Relaxed structures: LaHCl2

In LaHCl2, a fraction x of the H atoms was replaced by F. Every composition used one cell of 12 atoms with 3 of these sites, and the atoms and the lattice relaxed.

LaHCl2 (started in R3m), relaxed in vdW-DF2 (VASP):
{"group": "Cm", "cell": {"a": 7.163, "b": 4.135, "c": 6.937, "beta": 110.1}, "sites": [["Cl", "2a", 0.0736, 0.5, 0.7204], ["Cl", "2a", 0.2598, 0.5, 0.2798], ["H", "2a", 0.3334, 0, 0.0001], ["La", "2a", 0.4999, 0.5, 0.9998]]}

LaHCl2 (R3m), relaxed in r2SCAN+rVV10 (our DFT code):
{"group": "R3m", "cell": {"a": 4.036, "c": 19.237}, "sites": [["Cl", "3a", 0, 0, 0.241], ["Cl", "3a", 0, 0, 0.4256], ["H", "3a", 0, 0, 0.6666], ["La", "3a", 0, 0, 0.0001]]}

LaHCl2 (R3m), relaxed in HSE06+D3(BJ) (our DFT code):
{"group": "R3m", "cell": {"a": 4.007, "c": 18.679}, "sites": [["Cl", "3a", 0, 0, 0.5728], ["Cl", "3a", 0, 0, 0.7606], ["H", "3a", 0, 0, 0.3334], ["La", "3a", 0, 0, 0.9999]]}

LaHCl2 (R3m), relaxed in BLYP+D3 (SIESTA):
{"group": "R3m", "cell": {"a": 4.09, "c": 18.732}, "sites": [["Cl", "3a", 0, 0, 0.2372], ["Cl", "3a", 0, 0, 0.4295], ["H", "3a", 0, 0, 0.6666], ["La", "3a", 0, 0, 0]]}

La3H2FCl6 (Cm), relaxed in rVV10 (our DFT code):
{"group": "Cm", "cell": {"a": 7.142, "b": 12.371, "c": 6.741, "beta": 110.68}, "sites": [["Cl", "2a", 0.1034, 0, 0.2838], ["Cl", "2a", 0.4122, 0.5, 0.7152], ["Cl", "4b", 0.0901, 0.3299, 0.2839], ["Cl", "4b", 0.4022, 0.1705, 0.717], ["F", "2a", 0.1673, 0.5, 0.0009], ["H", "4b", 0.1665, 0.1667, 0.9999], ["La", "2a", 0.3282, 0, 0.9987], ["La", "4b", 0.3357, 0.3309, 0]]}

La3H2FCl6 (Cm), relaxed in vdW-DF2 (VASP):
{"group": "Cm", "cell": {"a": 7.248, "b": 12.554, "c": 6.919, "beta": 110.44}, "sites": [["Cl", "2a", 0.1014, 0, 0.2807], ["Cl", "2a", 0.413, 0.5, 0.7185], ["Cl", "4b", 0.0897, 0.3301, 0.2808], ["Cl", "4b", 0.4033, 0.1701, 0.72], ["F", "2a", 0.1672, 0.5, 0.0005], ["H", "4b", 0.1665, 0.1667, 0.9999], ["La", "2a", 0.328, 0, 0.9994], ["La", "4b", 0.3358, 0.3307, 0.9999]]}

La3H2FCl6 (Cm), relaxed in r2SCAN+rVV10 (our DFT code):
{"group": "Cm", "cell": {"a": 7.078, "b": 12.26, "c": 6.81, "beta": 110.26}, "sites": [["Cl", "2a", 0.101, 0, 0.2776], ["Cl", "2a", 0.4144, 0.5, 0.7216], ["Cl", "4b", 0.0882, 0.3298, 0.2777], ["Cl", "4b", 0.4041, 0.1705, 0.723], ["F", "2a", 0.1672, 0.5, 0.0007], ["H", "4b", 0.1665, 0.1667, 0.9999], ["La", "2a", 0.3285, 0, 0.999], ["La", "4b", 0.3356, 0.331, 0.0001]]}

La3H2FCl6 (Cm), relaxed in HSE06+D3(BJ) (our DFT code):
{"group": "Cm", "cell": {"a": 7.038, "b": 12.191, "c": 6.632, "beta": 110.72}, "sites": [["Cl", "2a", 0.063, 0.5, 0.7173], ["Cl", "2a", 0.2537, 0.5, 0.2839], ["Cl", "4b", 0.0772, 0.1703, 0.7171], ["Cl", "4b", 0.2644, 0.1708, 0.2819], ["F", "2a", 0.4994, 0.5, 0.9992], ["H", "4b", 0.0002, 0.3333, 0.0001], ["La", "2a", 0.3385, 0, 0.0014], ["La", "4b", 0.3309, 0.3309, 0.9998]]}

La3H2FCl6 (Cm), relaxed in BLYP+D3 (SIESTA):
{"group": "Cm", "cell": {"a": 7.193, "b": 12.46, "c": 6.655, "beta": 111.14}, "sites": [["Cl", "2a", 0.06, 0.5, 0.7108], ["Cl", "2a", 0.2562, 0.5, 0.2913], ["Cl", "4b", 0.0754, 0.1699, 0.7106], ["Cl", "4b", 0.2667, 0.1711, 0.2885], ["F", "2a", 0.4992, 0.5, 0.9995], ["H", "4b", 0.0002, 0.3332, 0.9999], ["La", "2a", 0.3399, 0, 0.002], ["La", "4b", 0.33, 0.3303, 0.999]]}

La3HF2Cl6 (Cm), relaxed in rVV10 (our DFT code):
{"group": "Cm", "cell": {"a": 7.217, "b": 12.499, "c": 6.728, "beta": 110.95}, "sites": [["Cl", "2a", 0.1042, 0, 0.2828], ["Cl", "2a", 0.4171, 0.5, 0.7146], ["Cl", "4b", 0.09, 0.3386, 0.2854], ["Cl", "4b", 0.3992, 0.1618, 0.7153], ["F", "4b", 0.3329, 0.3334, 0.9994], ["H", "2a", 0.3338, 0, 0.0004], ["La", "2a", 0.1612, 0.5, 0.9999], ["La", "4b", 0.1697, 0.1639, 0.0009]]}

La3HF2Cl6 (Cm), relaxed in vdW-DF2 (VASP):
{"group": "Cm", "cell": {"a": 7.321, "b": 12.68, "c": 6.904, "beta": 110.69}, "sites": [["Cl", "2a", 0.1025, 0, 0.2799], ["Cl", "2a", 0.4168, 0.5, 0.718], ["Cl", "4b", 0.0893, 0.3381, 0.282], ["Cl", "4b", 0.401, 0.1623, 0.7185], ["F", "4b", 0.333, 0.3334, 0.9997], ["H", "2a", 0.3338, 0, 0.0001], ["La", "2a", 0.1608, 0.5, 0.9998], ["La", "4b", 0.1697, 0.1637, 0.0007]]}

La3HF2Cl6 (Cm), relaxed in HSE06+D3(BJ) (our DFT code):
{"group": "Cm", "cell": {"a": 7.118, "b": 12.326, "c": 6.628, "beta": 110.96}, "sites": [["Cl", "2a", 0.2286, 0, 0.7186], ["Cl", "2a", 0.4146, 0, 0.2842], ["Cl", "4b", 0.2442, 0.3391, 0.7157], ["Cl", "4b", 0.4342, 0.3386, 0.2834], ["F", "4b", 0.0004, 0.3334, 0.0004], ["H", "2a", 0.4995, 0.5, 0.9997], ["La", "2a", 0.1724, 0.5, 0.0003], ["La", "4b", 0.1636, 0.1639, 0.9992]]}

La3HF2Cl6 (Cm), relaxed in BLYP+D3 (SIESTA):
{"group": "Cm", "cell": {"a": 7.287, "b": 12.614, "c": 6.632, "beta": 111.44}, "sites": [["Cl", "2a", 0.1073, 0, 0.2876], ["Cl", "2a", 0.4178, 0.5, 0.7087], ["Cl", "4b", 0.0911, 0.3396, 0.2919], ["Cl", "4b", 0.3967, 0.1621, 0.71], ["F", "4b", 0.3328, 0.3336, 0.9999], ["H", "2a", 0.3341, 0, 0.9997], ["La", "2a", 0.1589, 0.5, 0.9986], ["La", "4b", 0.1703, 0.1632, 0.0008]]}

LaFCl2 (R3m), relaxed in r2SCAN+D3(BJ) (our DFT code):
{"group": "R3m", "cell": {"a": 4.168, "c": 19.145}, "sites": [["Cl", "3a", 0, 0, 0.2406], ["Cl", "3a", 0, 0, 0.4259], ["F", "3a", 0, 0, 0.6666], ["La", "3a", 0, 0, 0.0001]]}

LaFCl2 (R3m), relaxed in rVV10 (our DFT code):
{"group": "R3m", "cell": {"a": 4.205, "c": 18.752}, "sites": [["Cl", "3a", 0, 0, 0.5714], ["Cl", "3a", 0, 0, 0.7621], ["F", "3a", 0, 0, 0.3334], ["La", "3a", 0, 0, 0.9997]]}

LaFCl2 (R3m), relaxed in HSE06+D3(BJ) (our DFT code):
{"group": "R3m", "cell": {"a": 4.149, "c": 18.493}, "sites": [["Cl", "3a", 0, 0, 0.2384], ["Cl", "3a", 0, 0, 0.4281], ["F", "3a", 0, 0, 0.6666], ["La", "3a", 0, 0, 0.0002]]}

LaFCl2 (started in R3m), relaxed in BLYP+D3 (SIESTA):
{"group": "Cm", "cell": {"a": 7.367, "b": 4.254, "c": 6.6, "beta": 111.77}, "sites": [["Cl", "2a", 0.0698, 0.5, 0.7085], ["Cl", "2a", 0.2636, 0.5, 0.2916], ["F", "2a", 0.3334, 0, 0.0003], ["La", "2a", 0.4999, 0.5, 0.9997]]}
